Relaxed structures from a DFT study of Ge on B's site in BP (F-43m)

They can include metastable forms, forms that only their symmetry keeps from distorting, and reference structures, such as a clean host or a free molecule. Many lattices were held, and may come from another functional.

A supercell with the defect (31 B, 1 Ge and 32 P atoms, charge +1), relaxed in r2SCAN:
64
Lattice="0 9.0641 0 -9.0641 0 0 0 0 9.0641" pbc="T T T"
B -4.532 0 0
Ge 0 0 0
B -2.304 2.304 0.004
B -4.532 4.532 0
B 0 4.532 0
B -6.761 6.761 0.004
P -3.406 1.133 1.133
P -5.645 3.419 1.134
P -1.133 3.406 1.133
P -3.419 5.645 1.134
P -7.931 5.658 1.133
P -5.658 7.931 1.133
P -7.792 1.272 1.272
P -1.272 7.792 1.272
B -2.304 0.003 2.304
B -4.529 2.268 2.268
B -0.003 2.304 2.304
B -6.796 4.535 2.268
B -2.268 4.529 2.268
B -9.061 6.761 2.304
B -4.535 6.796 2.268
B -6.761 9.061 2.304
P -5.645 1.134 3.419
P -1.133 1.133 3.406
P -7.93 3.419 3.419
P -3.399 3.399 3.399
P -1.134 5.645 3.419
P -5.665 5.665 3.399
P -7.931 7.931 3.406
P -3.419 7.93 3.419
B -4.532 0 4.532
B 0 0 4.532
B -6.796 2.268 4.535
B -2.268 2.268 4.53
B -4.532 4.532 4.532
B 0 4.532 4.532
B -6.796 6.796 4.53
B -2.268 6.796 4.535
P -3.419 1.134 5.646
P -1.134 3.419 5.646
P -7.93 5.645 5.646
P -5.645 7.93 5.646
P -7.932 1.133 5.658
P -5.665 3.399 5.665
P -3.399 5.665 5.665
P -1.133 7.931 5.658
B -6.761 0.003 6.761
B -9.061 2.304 6.761
B -4.535 2.268 6.796
B -6.796 4.529 6.796
B -2.268 4.535 6.796
B -4.529 6.796 6.796
B -0.003 6.761 6.761
B -2.304 9.061 6.761
P -1.272 1.272 7.793
P -7.792 7.792 7.793
P -5.658 1.133 7.932
P -7.932 3.406 7.932
P -3.419 3.419 7.93
P -5.645 5.645 7.93
P -1.133 5.658 7.932
P -3.406 7.931 7.932
B -6.761 2.304 9.061
B -2.304 6.761 9.061

A supercell with the defect (107 B, 1 Ge and 108 P atoms, charge +1), relaxed in r2SCAN:
216
Lattice="0 13.5962 0 -13.5962 0 0 0 0 13.5962" pbc="T T T"
B -9.056 0 0
B -4.54 0 0
B -6.798 2.269 0
B -2.309 2.31 0.003
B -4.548 4.548 0.001
B 0 4.54 0
B -11.328 6.798 0
B -6.798 6.798 0
B -2.268 6.798 0
B -9.048 9.048 0.001
B 0 9.056 0
B -11.287 11.287 0.003
B -6.798 11.328 0
Ge -0.002 13.595 0.002
P -7.927 1.135 1.135
P -3.412 1.133 1.133
P -10.167 3.429 1.136
P -5.669 3.402 1.134
P -1.133 3.411 1.133
P -12.461 5.669 1.135
P -7.924 5.672 1.135
P -3.403 5.668 1.134
P -10.194 7.928 1.134
P -5.672 7.924 1.135
P -1.135 7.927 1.135
P -12.463 10.184 1.133
P -7.928 10.193 1.134
P -3.43 10.166 1.137
P -10.185 12.463 1.133
P -5.67 12.461 1.135
P -12.32 1.276 1.275
P -1.278 12.318 1.278
B -6.798 0 2.268
B -2.31 0.003 2.31
B -9.055 2.27 2.27
B -4.536 2.269 2.269
B -0.003 2.31 2.309
B -11.326 4.541 2.27
B -6.797 4.535 2.268
B -2.269 4.536 2.269
B -9.061 6.799 2.268
B -4.535 6.797 2.268
B 0 6.798 2.268
B -11.327 9.06 2.269
B -6.799 9.062 2.268
B -2.27 9.055 2.27
B -13.593 11.286 2.31
B -9.06 11.327 2.269
B -4.542 11.326 2.27
B -11.287 13.593 2.309
P -10.167 1.136 3.429
P -5.669 1.134 3.403
P -1.133 1.133 3.412
P -12.46 3.429 3.429
P -7.927 3.403 3.403
P -3.4 3.4 3.4
P -10.193 5.669 3.403
P -5.666 5.665 3.401
P -1.134 5.668 3.403
P -12.463 7.927 3.403
P -7.931 7.931 3.401
P -3.404 7.926 3.404
P -10.196 10.196 3.4
P -5.67 10.193 3.404
P -1.137 10.166 3.43
P -12.463 12.463 3.412
P -7.928 12.462 3.403
P -3.43 12.459 3.43
B -9.048 -0.001 4.548
B -4.548 0.002 4.548
B 0 0 4.54
B -11.326 2.27 4.541
B -6.797 2.268 4.534
B -2.269 2.269 4.536
B -9.062 4.534 4.533
B -4.533 4.533 4.533
B -0.001 4.548 4.548
B -11.328 6.799 4.534
B -6.798 6.798 4.533
B -2.268 6.797 4.535
B -13.595 9.048 4.548
B -9.063 9.063 4.533
B -4.534 9.063 4.534
B -11.327 11.327 4.536
B -6.799 11.328 4.535
B -2.27 11.326 4.542
P -12.461 1.135 5.669
P -7.924 1.134 5.672
P -3.403 1.134 5.669
P -10.193 3.403 5.67
P -5.665 3.401 5.665
P -1.134 3.402 5.669
P -12.462 5.672 5.672
P -7.93 5.666 5.666
P -3.401 5.665 5.666
P -10.195 7.931 5.665
P -5.666 7.93 5.666
P -1.135 7.924 5.672
P -12.463 10.193 5.669
P -7.931 10.195 5.666
P -3.404 10.193 5.67
P -10.194 12.462 5.669
P -5.672 12.461 5.672
P -1.135 12.461 5.67
B -11.328 0 6.798
B -6.798 0 6.798
B -2.268 0 6.798
B -9.061 2.269 6.798
B -4.534 2.268 6.797
B 0 2.269 6.798
B -11.328 4.535 6.798
B -6.798 4.533 6.798
B -2.268 4.535 6.797
B -9.063 6.798 6.798
B -4.533 6.798 6.798
B 0 6.798 6.798
B -11.328 9.062 6.797
B -6.798 9.063 6.798
B -2.268 9.062 6.799
B -9.061 11.328 6.797
B -4.535 11.328 6.799
B 0 11.328 6.798
P -10.193 1.134 7.928
P -5.672 1.134 7.924
P -1.135 1.135 7.927
P -12.462 3.403 7.928
P -7.931 3.401 7.931
P -3.403 3.403 7.927
P -10.195 5.665 7.931
P -5.666 5.666 7.93
P -1.135 5.672 7.924
P -12.462 7.924 7.924
P -7.93 7.93 7.93
P -3.401 7.931 7.931
P -10.193 10.193 7.927
P -5.666 10.195 7.931
P -1.134 10.193 7.928
P -12.461 12.461 7.927
P -7.924 12.462 7.924
P -3.403 12.462 7.928
B -9.048 0.002 9.048
B -4.548 -0.001 9.048
B -13.594 4.548 9.048
B -0.001 9.048 9.048
B 0 0 9.056
B -11.326 2.27 9.059
B -6.798 2.269 9.061
B -2.27 2.27 9.055
B -9.063 4.533 9.063
B -4.533 4.534 9.062
B -11.328 6.798 9.061
B -6.798 6.798 9.063
B -2.268 6.799 9.061
B -9.062 9.063 9.062
B -4.533 9.063 9.063
B -11.326 11.326 9.055
B -6.797 11.328 9.061
B -2.269 11.327 9.06
P -12.463 1.133 10.184
P -7.928 1.134 10.193
P -3.429 1.136 10.167
P -10.196 3.4 10.196
P -5.67 3.403 10.193
P -1.136 3.429 10.167
P -12.462 5.669 10.193
P -7.931 5.665 10.195
P -3.403 5.669 10.193
P -10.193 7.927 10.193
P -5.665 7.931 10.195
P -1.134 7.928 10.194
P -12.46 10.167 10.167
P -7.927 10.193 10.193
P -3.4 10.196 10.196
P -10.167 12.46 10.167
P -5.669 12.462 10.194
P -1.133 12.463 10.185
B -11.286 0.005 11.286
B -6.798 0 11.328
B -13.592 2.31 11.286
B -9.059 2.27 11.326
B -4.541 2.27 11.326
B -11.326 4.537 11.326
B -6.798 4.535 11.328
B -2.27 4.541 11.326
B -9.061 6.798 11.328
B -4.534 6.799 11.328
B 0 6.798 11.328
B -11.326 9.055 11.326
B -6.797 9.062 11.328
B -2.269 9.06 11.327
B -9.055 11.326 11.326
B -4.536 11.327 11.327
B -0.003 11.287 11.287
B -2.309 13.593 11.287
P -1.275 1.276 12.32
P -12.32 12.322 12.32
P -10.184 1.133 12.463
P -5.669 1.135 12.461
P -12.463 3.412 12.463
P -7.928 3.403 12.462
P -3.429 3.429 12.46
P -10.193 5.669 12.462
P -5.672 5.672 12.462
P -1.135 5.669 12.461
P -12.461 7.927 12.461
P -7.924 7.924 12.462
P -3.403 7.927 12.463
P -10.167 10.167 12.46
P -5.669 10.193 12.463
P -1.133 10.184 12.463
P -7.927 12.461 12.461
P -3.412 12.463 12.463
B -11.286 2.31 13.592
B -9.048 4.548 13.594
B -4.548 9.048 13.595
B -2.31 11.286 13.593

A supercell with the defect (31 B, 1 Ge and 32 P atoms, charge +1), relaxed in HSE06 with r2SCAN's correction to the forces for the k-mesh:
64
Lattice="0 9.0329 0 -9.0329 0 0 0 0 9.0329" pbc="T T T"
B -2.295 2.297 0.003
B -6.735 6.738 0.003
P -3.396 1.127 1.13
P -5.627 3.406 1.131
P -1.13 3.393 1.13
P -7.905 5.637 1.13
P -3.408 5.625 1.131
P -5.64 7.903 1.13
P -7.765 1.268 1.271
P -1.27 7.763 1.27
B -2.294 0.006 2.294
B -4.513 2.262 2.259
B -0.003 2.297 2.295
B -6.771 4.52 2.259
B -2.259 4.516 2.259
B -9.027 6.739 2.294
B -4.517 6.774 2.259
B -6.735 9.03 2.295
P -5.627 1.129 3.408
P -1.13 1.127 3.396
P -7.904 3.406 3.408
P -3.389 3.386 3.389
P -5.647 5.644 3.389
P -1.131 5.625 3.408
P -7.905 7.903 3.396
P -3.408 7.902 3.408
B -9.032 0.001 4.515
B -4.515 0.001 4.515
B -6.771 2.262 4.518
B -2.259 2.262 4.513
B -9.032 4.518 4.515
B -4.515 4.518 4.515
B -6.771 6.774 4.513
B -2.259 6.774 4.517
P -7.906 1.127 5.64
P -3.408 1.129 5.627
P -5.647 3.386 5.647
P -1.131 3.406 5.627
P -7.904 5.624 5.627
P -3.389 5.644 5.647
P -5.627 7.901 5.627
P -1.13 7.903 5.64
B -6.736 0.006 6.736
B -9.027 2.297 6.736
B -0.003 6.738 6.735
B -2.295 9.03 6.735
B -4.518 2.262 6.771
B -6.771 4.515 6.771
B -2.259 4.52 6.771
B -4.513 6.774 6.771
P -1.271 1.268 7.765
P -7.765 7.762 7.765
P -5.64 1.127 7.906
P -7.906 3.393 7.906
P -3.408 3.406 7.904
P -5.627 5.624 7.904
P -1.13 5.637 7.905
P -3.396 7.903 7.905
Ge -9.031 0.002 9.031
B -4.515 0.001 9.032
B -6.736 2.297 9.027
B -9.032 4.518 9.032
B -4.515 4.518 9.032
B -2.294 6.739 9.027

A supercell with the defect (31 B, 1 Ge and 32 P atoms, charge +1), relaxed in PBEsol with r2SCAN's correction to the forces for the k-mesh:
64
Lattice="0 9.0421 0 -9.0421 0 0 0 0 9.0421" pbc="T T T"
Ge 0 0 0
B -2.298 2.3 0.004
B -6.742 6.745 0.004
P -3.399 1.128 1.131
P -5.632 3.41 1.133
P -1.131 3.396 1.131
P -7.914 5.643 1.131
P -3.413 5.63 1.133
P -5.646 7.911 1.131
P -7.768 1.274 1.276
P -1.278 7.764 1.278
B -2.298 0.006 2.298
B -4.517 2.264 2.261
B -0.004 2.3 2.298
B -6.778 4.525 2.261
B -2.261 4.52 2.261
B -9.036 6.744 2.298
B -4.522 6.781 2.261
B -6.742 9.038 2.298
P -5.632 1.13 3.412
P -1.131 1.128 3.399
P -7.912 3.41 3.412
P -3.393 3.39 3.393
P -5.653 5.65 3.393
P -1.133 5.63 3.413
P -7.914 7.911 3.399
P -3.413 7.909 3.413
B -9.041 0.001 4.52
B -4.52 0.001 4.52
B -6.778 2.264 4.522
B -2.261 2.264 4.517
B -9.041 4.522 4.52
B -4.52 4.522 4.52
B -6.778 6.781 4.517
B -2.261 6.781 4.522
P -7.913 1.129 5.646
P -3.412 1.13 5.632
P -1.133 3.41 5.632
P -7.912 5.63 5.632
P -5.632 7.909 5.632
P -1.131 7.911 5.646
P -5.652 3.39 5.652
P -3.393 5.65 5.653
B -6.742 0.007 6.742
B -9.035 2.3 6.742
B -0.004 6.745 6.742
B -2.298 9.038 6.742
B -4.522 2.264 6.778
B -6.778 4.52 6.778
B -2.261 4.525 6.778
B -4.517 6.781 6.778
P -1.276 1.274 7.768
P -7.768 7.766 7.768
P -5.646 1.129 7.913
P -7.913 3.396 7.913
P -3.412 3.41 7.912
P -5.632 5.63 7.912
P -1.131 5.643 7.914
P -3.399 7.911 7.914
B -4.52 0.001 9.041
B -6.742 2.3 9.035
B -9.041 4.522 9.041
B -4.52 4.522 9.041
B -2.298 6.744 9.036
